Relaxed structures: WMoS4

In WMoS4, one S atom in 16 (next to 3 W) was replaced by As, Sb or I. All runs used one cell of 24 atoms, in which the atoms and the lattice relaxed.

As substituting for S (next to 3 W) in WMoS4 (P-6m2), 1 in 16, relaxed in rVV10:
{"group": "P3m1", "cell": {"a": 6.469, "c": 12.331}, "sites": [["As", "1a", 0, 0, 0.8585], ["Mo", "1a", 0, 0, 0.5001], ["Mo", "3d", 0.5, 0, 0.5003], ["S", "1a", 0, 0, 0.1267], ["S", "1b", "1/3", "2/3", 0.3731], ["S", "1b", "1/3", "2/3", 0.6275], ["S", "3d", 0.0028, 0.5014, 0.1285], ["S", "3d", 0.3328, 0.1664, 0.6273], ["S", "3d", 0.3335, 0.1668, 0.3729], ["S", "3d", 0.5002, 0.0004, 0.8743], ["W", "1b", "1/3", "2/3", 0.0006], ["W", "3d", 0.3345, 0.1672, 0.0011]]}

Sb substituting for S (next to 3 W) in WMoS4 (P-6m2), 1 in 16, relaxed in rVV10:
{"group": "P3m1", "cell": {"a": 6.456, "c": 12.739}, "sites": [["Mo", "1a", 0, 0, 0.4949], ["Mo", "3d", 0.0004, 0.5002, 0.494], ["S", "1a", 0, 0, 0.1315], ["S", "1b", "1/3", "2/3", 0.3707], ["S", "1b", "1/3", "2/3", 0.6183], ["S", "3d", 0.0006, 0.5003, 0.8857], ["S", "3d", 0.0007, 0.5004, 0.133], ["S", "3d", 0.3327, 0.1664, 0.3709], ["S", "3d", 0.3353, 0.1676, 0.6176], ["Sb", "1a", 0, 0, 0.8433], ["W", "1b", "1/3", "2/3", 0.0092], ["W", "3d", 0.3319, 0.1659, 0.0094]]}

I substituting for S (next to 3 W) in WMoS4 (P-6m2), 1 in 16, relaxed in rVV10:
{"group": "P3m1", "cell": {"a": 6.455, "c": 12.771}, "sites": [["I", "1a", 0, 0, 0.8421], ["Mo", "1a", 0, 0, 0.4956], ["Mo", "3d", 0.0008, 0.5004, 0.4949], ["S", "1a", 0, 0, 0.1282], ["S", "1b", "1/3", "2/3", 0.3716], ["S", "1b", "1/3", "2/3", 0.6193], ["S", "3d", 0, 0.5, 0.8845], ["S", "3d", 0.3328, 0.1664, 0.3719], ["S", "3d", 0.3351, 0.1675, 0.6182], ["S", "3d", 0.5006, 0.0011, 0.1333], ["W", "1b", "1/3", "2/3", 0.0082], ["W", "3d", 0.3394, 0.1697, 0.0089]]}
